Relaxed structures: Ca2MgS3

In Ca2MgS3, a fraction x of the S atoms was replaced by Te. Every composition used one cell of 6 atoms with 3 of these sites, and the atoms and the lattice relaxed.

Ca2MgS3 (Immm), relaxed in HSE06 (VASP):
{"group": "Immm", "cell": {"a": 3.896, "b": 5.595, "c": 11.719}, "sites": [["Ca", "4i", 0, 0, 0.3326], ["Mg", "2a", 0, 0, 0], ["S", "2d", 0, 0.5, 0], ["S", "4j", 0, 0.5, 0.3459]]}

Ca2MgS3 (Immm), relaxed in optB88-vdW (VASP):
{"group": "Immm", "cell": {"a": 3.891, "b": 5.577, "c": 11.688}, "sites": [["Ca", "4i", 0, 0, 0.3324], ["Mg", "2a", 0, 0, 0], ["S", "2d", 0, 0.5, 0], ["S", "4j", 0, 0.5, 0.3448]]}

Ca2MgS3 (Immm), relaxed in r2SCAN+D3(BJ) (VASP):
{"group": "Immm", "cell": {"a": 3.874, "b": 5.559, "c": 11.653}, "sites": [["Ca", "4i", 0, 0, 0.3323], ["Mg", "2a", 0, 0, 0], ["S", "2d", 0, 0.5, 0], ["S", "4j", 0, 0.5, 0.3456]]}

Ca2MgTeS2 (Immm), unstable to distortion according to a learned potential, relaxed in PBEsol (GPAW):
{"group": "Immm", "cell": {"a": 4.057, "b": 5.71, "c": 12.153}, "sites": [["Ca", "4i", 0, 0, 0.3136], ["Mg", "2a", 0, 0, 0], ["S", "4j", 0, 0.5, 0.3451], ["Te", "2d", 0, 0.5, 0]]}

Ca2MgTeS2 (Immm), unstable to distortion according to a learned potential, relaxed in r2SCAN (VASP):
{"group": "Immm", "cell": {"a": 4.1, "b": 5.758, "c": 12.288}, "sites": [["Ca", "4i", 0, 0, 0.3141], ["Mg", "2a", 0, 0, 0], ["S", "4j", 0, 0.5, 0.3449], ["Te", "2d", 0, 0.5, 0]]}

Ca2MgTeS2 (Immm), unstable to distortion according to a learned potential, relaxed in optB88-vdW (VASP):
{"group": "Immm", "cell": {"a": 4.089, "b": 5.739, "c": 12.248}, "sites": [["Ca", "4i", 0, 0, 0.3137], ["Mg", "2a", 0, 0, 0], ["S", "4j", 0, 0.5, 0.3442], ["Te", "2d", 0, 0.5, 0]]}

Ca2MgTeS2 (Immm), unstable to distortion according to a learned potential, relaxed in r2SCAN+D3(BJ) (VASP):
{"group": "Immm", "cell": {"a": 4.069, "b": 5.719, "c": 12.198}, "sites": [["Ca", "4i", 0, 0, 0.314], ["Mg", "2a", 0, 0, 0], ["S", "4j", 0, 0.5, 0.3452], ["Te", "2d", 0, 0.5, 0]]}

Ca2MgTe2S (Immm), unstable to distortion according to a learned potential, relaxed in HSE06 (VASP):
{"group": "Immm", "cell": {"a": 4.171, "b": 6.23, "c": 12.763}, "sites": [["Ca", "4i", 0, 0, 0.3516], ["Mg", "2a", 0, 0, 0], ["S", "2d", 0, 0.5, 0], ["Te", "4j", 0, 0.5, 0.3422]]}

Ca2MgTe2S (Immm), unstable to distortion according to a learned potential, relaxed in PBEsol (GPAW):
{"group": "Immm", "cell": {"a": 4.14, "b": 6.146, "c": 12.646}, "sites": [["Ca", "4i", 0, 0, 0.3514], ["Mg", "2a", 0, 0, 0], ["S", "2d", 0, 0.5, 0], ["Te", "4j", 0, 0.5, 0.3405]]}

Ca2MgTe3 (Immm), relaxed in r2SCAN+D3(BJ) (VASP):
{"group": "Immm", "cell": {"a": 4.365, "b": 6.252, "c": 13.137}, "sites": [["Ca", "4i", 0, 0, 0.3313], ["Mg", "2a", 0, 0, 0], ["Te", "2d", 0, 0.5, 0], ["Te", "4j", 0, 0.5, 0.3447]]}
